MgZn3I8 (P-3m1)

MgZn3I8 was built from MgI2 (P-3m1) by replacing 75% of the Mg by Zn in an ordered pattern.

VASP relaxed the cell in rev-vdW-DF2, with PBE PAW potentials (Mg, Zn, I), a 450 eV cutoff, Gaussian smearing of 0.02 eV. A copy was also relaxed with the machine-learned potential PET-MAD-S 1.6+D3(BJ).

Computing times, on virtual CPUs of a shared Intel Xeon server
Method | k-points | One run
rev-vdW-DF2 (VASP) | 4×4×4 | 3.8 min on 1 CPU
PET-MAD-S 1.6+D3(BJ) | n/a | under 1 s on 1 CPU
One run is the wall time to compute the 12-atom cell from scratch, at fixed geometry with those k-points, plus any analysis of its bands, orbitals and charges, which differs between methods.

Spin-orbit coupling is left out of the properties listed below, though the crystal holds I. The formation energy's elemental references include the I2 molecule.

data_MgZn3I8
_symmetry_space_group_name_H-M 'P-3m1'
_symmetry_Int_Tables_number 164
_cell_length_a 8.161
_cell_length_b 8.161
_cell_length_c 6.768
_cell_angle_alpha 90
_cell_angle_beta 90
_cell_angle_gamma 120
loop_
_atom_site_label
_atom_site_fract_x
_atom_site_fract_y
_atom_site_fract_z
Zn1 0 0.5 0
Mg1 0 0 0
I1 0.3333 0.6667 0.2383
I2 0.3374 0.1687 0.2449

Property | rev-vdW-DF2 | PET-MAD-S 1.6+D3(BJ)
Band gap (eV) | 1.85 | n/a
Formation energy (eV/atom) | −0.926 | −0.988
Volume per atom (Å³) | 32.53 | 32.03
Bulk modulus (GPa) | 20 | 20
Harmonic-mean electron mass (m_e) | 0.503 | n/a
Harmonic-mean hole mass (m_e) | 0.63 | n/a

In rev-vdW-DF2 the gap is indirect; the valence edge is mainly I p; the conduction edge is mainly Zn s and I p. Local-orbital LDA in the program SIESTA disagrees on the volume per atom, giving 29.19 Å³.

At 0 K, rev-vdW-DF2 finds no imaginary vibration at the zone centre. Its rev-vdW-DF2 energy of mixing from MgI2 and ZnI2 in the P-3m1 structure is +4 meV/atom.